Relaxed structures: HgZnS2

The outermost plane of S on both faces of a (11-20) film of HgZnS2 was replaced by Se or Te. The film has 16 atoms in its cell. They relaxed, at the in-plane lattice that an earlier step gave it.

A (11-20) film of HgZnS2, about 8 Å thick (on the ordered crystal's own axes), relaxed in PBEsol (VASP):
16
Lattice="6.9409 0.0002 0 -2.2549 6.4703 0 0 0 18.9342" pbc="T T F"
S 5.555 0.781 6.129
S 1.273 4.157 6.534
Hg -0.886 3.055 6.947
Zn 1.447 6.358 7.072
Hg 6.896 0.019 8.102
Zn 2.275 3.313 8.423
S 2.308 0.932 8.533
S 4.473 4.033 8.622
S 5.601 0.798 10.312
S 1.18 4.167 10.401
Zn 3.403 0.078 10.511
Hg 5.769 3.254 10.832
Zn 2.575 3.123 11.862
Hg -2.013 6.29 11.987
S 2.4 0.922 12.4
S 4.428 4.016 12.806

A (11-20) film of HgZnS2, about 8 Å thick (on the ordered crystal's own axes), with Se for the outermost S, relaxed in PBEsol (VASP):
16
Lattice="6.9409 0.0002 0 -2.2549 6.4703 0 0 0 19.6773" pbc="T T F"
Se 5.583 0.773 6.315
S 1.285 4.132 6.905
Hg -0.913 3.097 7.334
Zn 1.418 6.332 7.42
Hg 6.891 0.04 8.448
Zn 2.284 3.301 8.798
S 2.32 0.921 8.905
S 4.474 4.051 9.023
S 5.602 0.816 10.654
S 1.193 4.156 10.772
Zn 3.412 0.066 10.88
Hg 5.763 3.275 11.229
Zn 2.546 3.097 12.257
Hg -2.041 6.332 12.344
S 2.412 0.897 12.772
Se 4.455 4.009 13.362

A (11-20) film of HgZnS2, about 8 Å thick (on the ordered crystal's own axes), with Te for the outermost S, relaxed in PBEsol (VASP):
16
Lattice="6.9409 0.0002 0 -2.2549 6.4703 0 0 0 19.6773" pbc="T T F"
Te 5.618 0.781 6.061
S 1.3 4.102 6.92
Hg -0.948 3.145 7.35
Zn 1.377 6.303 7.391
Hg 6.884 0.051 8.394
Zn 2.298 3.287 8.815
S 2.331 0.907 8.902
S 4.481 4.071 9.071
S 5.609 0.835 10.607
S 1.204 4.142 10.775
Zn 3.426 0.052 10.862
Hg 5.756 3.286 11.284
Zn 2.505 3.068 12.286
Hg -2.075 6.38 12.327
S 2.428 0.867 12.757
Te 4.49 4.016 13.616
